Crystal record: GaSeF (P21/m)

GaSeF was built from AlSCl (P21/m) by replacing Al by Ga, then replacing S by Se, then replacing Cl by F.

How was it computed?
We optimised the atoms and lattice with plane-wave r2SCAN+D3(BJ) in our DFT code, keeping the symmetry. We then ran the hybrid DD-RSH-CAM (VASP) on the result.

Computing times, on virtual CPUs of a shared AMD EPYC server
Method | k-points | One run
r2SCAN+D3(BJ) (our DFT code) | 5×7×4 | not given
r2SCAN+D3(BJ) (GPAW) | 5×7×4 | 90 s on 2 CPUs
SCAN (GPAW) | 5×7×4 | 1.8 min on 2 CPUs
DD-RSH-CAM (VASP) | 3×4×2 | not given
One run is the wall time to compute the 6-atom cell from scratch, at fixed geometry with those k-points, plus any analysis of its bands, orbitals and charges, which differs between methods. One run of DD-RSH-CAM (VASP) leaves out the run for its permittivity.

The cell's proportions changed by 27% as it relaxed. A machine-learned potential finds that this structure, once disturbed, distorts and gains at least 47 meV per atom. Relaxed with r2SCAN+D3(BJ) (GPAW) in place of r2SCAN+D3(BJ) (our DFT code), this cell has proportions that differ by 3%, so its geometry is uncertain. The DD-RSH-CAM k-mesh misses a band edge, which was reached by a step of 0.19 eV along the r2SCAN+D3(BJ) bands. DD-RSH-CAM is a range-separated dielectric-dependent hybrid on PBE, with full exact exchange at short range and a share 1/ε∞ at long range. Its range is here the published mean, and isn't fitted. By the cell's electronic permittivity in r2SCAN, 1/ε∞ is 24.6%.

Where are the atoms?
data_GaSeF
_symmetry_space_group_name_H-M 'P21/m'
_symmetry_Int_Tables_number 11
_cell_length_a 5.213
_cell_length_b 3.786
_cell_length_c 6.54
_cell_angle_alpha 90
_cell_angle_beta 104.69
_cell_angle_gamma 90
loop_
_atom_site_label
_atom_site_fract_x
_atom_site_fract_y
_atom_site_fract_z
Ga1 0.0032 0.75 0.1937
Se1 0.2852 0.25 0.1747
F1 0.1922 0.25 0.6232

What does the calculation predict?
Band gap (eV): r2SCAN+D3(BJ) gives 2.81, DD-RSH-CAM gives 4.54
Formation energy (eV/atom): r2SCAN+D3(BJ) gives −1.511
Volume per atom (Å³): r2SCAN+D3(BJ) gives 20.81
Harmonic-mean electron mass (m_e): r2SCAN+D3(BJ) gives 0.383

In r2SCAN+D3(BJ) the gap is indirect; the valence edge is mainly Se p; the conduction edge is mainly Ga s and Se p. The hybrid HSE06+D3 in the program VASP has no result, as it relaxes the crystal to another structure.

What is known of its stability?
At 0 K, r2SCAN+D3(BJ) finds no imaginary vibration at the zone centre, though rVV10 in our DFT code finds almost no stiffness against one strain.